Relaxed structures: Ti3MoN4

In Ti3MoN4, every Ti atom was replaced by Zr or Hf. Each began in the structure of Ti3MoN4, and the atoms and the lattice relaxed within its symmetry.

Zr3MoN4 (Cmmm), held on the lattice of Ti3MoN4, relaxed in PBEsol:
{"group": "Cmmm", "cell": {"a": 5.978, "b": 8.447, "c": 2.983}, "sites": [["Mo", "2d", 0, 0, 0.5], ["N", "4g", 0.2466, 0, 0], ["N", "4j", 0, 0.2494, 0.5], ["Zr", "2c", 0, 0.5, 0.5], ["Zr", "4e", 0.25, 0.25, 0]]}
